Relaxed structures: In2AsBi

In In2AsBi, a fraction x of the As atoms was replaced by P. Every composition used one cell of 8 atoms with 2 of these sites, and the atoms and the lattice relaxed.

In2AsBi (I-42d), relaxed in rev-vdW-DF2 (VASP):
{"group": "I-42d", "cell": {"a": 6.488, "c": 12.851}, "sites": [["As", "4b", 0, 0, 0.5], ["Bi", "4a", 0, 0, 0], ["In", "8d", 0.2184, 0.75, 0.625]]}

In2AsBi (I-42d), relaxed in LAK (VASP):
{"group": "I-42d", "cell": {"a": 6.599, "c": 13.024}, "sites": [["As", "4b", 0, 0, 0.5], ["Bi", "4a", 0, 0, 0], ["In", "8d", 0.2184, 0.75, 0.625]]}

In2AsBi (I-42d), relaxed in MS0 (VASP):
{"group": "I-42d", "cell": {"a": 6.432, "c": 12.73}, "sites": [["As", "4b", 0, 0, 0.5], ["Bi", "4a", 0, 0, 0], ["In", "8d", 0.2206, 0.75, 0.625]]}

In2AsBi (I-42d), relaxed in HSE06 (our DFT code):
{"group": "I-42d", "cell": {"a": 6.437, "c": 12.761}, "sites": [["As", "4b", 0, 0, 0.5], ["Bi", "4a", 0, 0, 0], ["In", "8d", 0.2191, 0.75, 0.625]]}

In2AsBi (I-42d), relaxed in HISS (our DFT code):
{"group": "I-42d", "cell": {"a": 6.39, "c": 12.668}, "sites": [["As", "4b", 0, 0, 0.5], ["Bi", "4a", 0, 0, 0], ["In", "8d", 0.2191, 0.75, 0.625]]}

In2AsBi (I-42d), relaxed in WC (SIESTA):
{"group": "I-42d", "cell": {"a": 6.45, "c": 12.788}, "sites": [["As", "4b", 0, 0, 0.5], ["Bi", "4a", 0, 0, 0], ["In", "8d", 0.2191, 0.75, 0.625]]}

In4AsPBi2 (I-4), relaxed in PBEsol (our DFT code):
{"group": "I-4", "cell": {"a": 6.362, "c": 12.564}, "sites": [["As", "2b", 0, 0, 0.5], ["Bi", "2a", 0, 0, 0], ["Bi", "2c", 0, 0.5, 0.25], ["In", "8g", 0.2123, 0.744, 0.6272], ["P", "2d", 0, 0.5, 0.75]]}

In4AsPBi2 (I-4), relaxed in rev-vdW-DF2 (VASP):
{"group": "I-4", "cell": {"a": 6.433, "c": 12.7}, "sites": [["As", "2b", 0, 0, 0.5], ["Bi", "2a", 0, 0, 0], ["Bi", "2c", 0, 0.5, 0.25], ["In", "8g", 0.2125, 0.7438, 0.6273], ["P", "2d", 0, 0.5, 0.75]]}

In4AsPBi2 (I-4), relaxed in LAK (VASP):
{"group": "I-4", "cell": {"a": 6.53, "c": 12.917}, "sites": [["As", "2b", 0, 0, 0.5], ["Bi", "2a", 0, 0, 0], ["Bi", "2c", 0, 0.5, 0.25], ["In", "8g", 0.2108, 0.7437, 0.627], ["P", "2d", 0, 0.5, 0.75]]}

In4AsPBi2 (I-4), relaxed in MS0 (VASP):
{"group": "I-4", "cell": {"a": 6.386, "c": 12.605}, "sites": [["As", "2b", 0, 0, 0.5], ["Bi", "2a", 0, 0, 0], ["Bi", "2c", 0, 0.5, 0.25], ["In", "8g", 0.2157, 0.7446, 0.6272], ["P", "2d", 0, 0.5, 0.75]]}

In4AsPBi2 (I-4), relaxed in HSE06 (our DFT code):
{"group": "I-4", "cell": {"a": 6.385, "c": 12.621}, "sites": [["As", "2b", 0, 0, 0.5], ["Bi", "2a", 0, 0, 0], ["Bi", "2c", 0, 0.5, 0.25], ["In", "8g", 0.2134, 0.7441, 0.6271], ["P", "2d", 0, 0.5, 0.75]]}

In4AsPBi2 (I-4), relaxed in HISS (our DFT code):
{"group": "I-4", "cell": {"a": 6.338, "c": 12.534}, "sites": [["As", "2b", 0, 0, 0.5], ["Bi", "2a", 0, 0, 0], ["Bi", "2c", 0, 0.5, 0.25], ["In", "8g", 0.2135, 0.7442, 0.6271], ["P", "2d", 0, 0.5, 0.75]]}

In4AsPBi2 (I-4), relaxed in WC (SIESTA):
{"group": "I-4", "cell": {"a": 6.398, "c": 12.646}, "sites": [["As", "2b", 0, 0, 0.5], ["Bi", "2a", 0, 0, 0], ["Bi", "2c", 0, 0.5, 0.25], ["In", "8g", 0.2133, 0.7441, 0.6271], ["P", "2d", 0, 0.5, 0.75]]}

In2PBi (I-42d), relaxed in MS0 (VASP):
{"group": "I-42d", "cell": {"a": 6.333, "c": 12.474}, "sites": [["Bi", "4a", 0, 0, 0], ["In", "8d", 0.2105, 0.75, 0.625], ["P", "4b", 0, 0, 0.5]]}

In2PBi (I-42d), relaxed in HSE06 (our DFT code):
{"group": "I-42d", "cell": {"a": 6.334, "c": 12.479}, "sites": [["Bi", "4a", 0, 0, 0], ["In", "8d", 0.2079, 0.75, 0.625], ["P", "4b", 0, 0, 0.5]]}

In2PBi (I-42d), relaxed in HISS (our DFT code) (doubtful: the k-mesh, or the interpolation on it, may be too coarse):
{"group": "I-42d", "cell": {"a": 6.264, "c": 12.422}, "sites": [["Bi", "4a", 0, 0, 0], ["In", "8d", 0.2083, 0.75, 0.625], ["P", "4b", 0, 0, 0.5]]}

In2PBi (I-42d), relaxed in WC (SIESTA):
{"group": "I-42d", "cell": {"a": 6.348, "c": 12.5}, "sites": [["Bi", "4a", 0, 0, 0], ["In", "8d", 0.2077, 0.75, 0.625], ["P", "4b", 0, 0, 0.5]]}
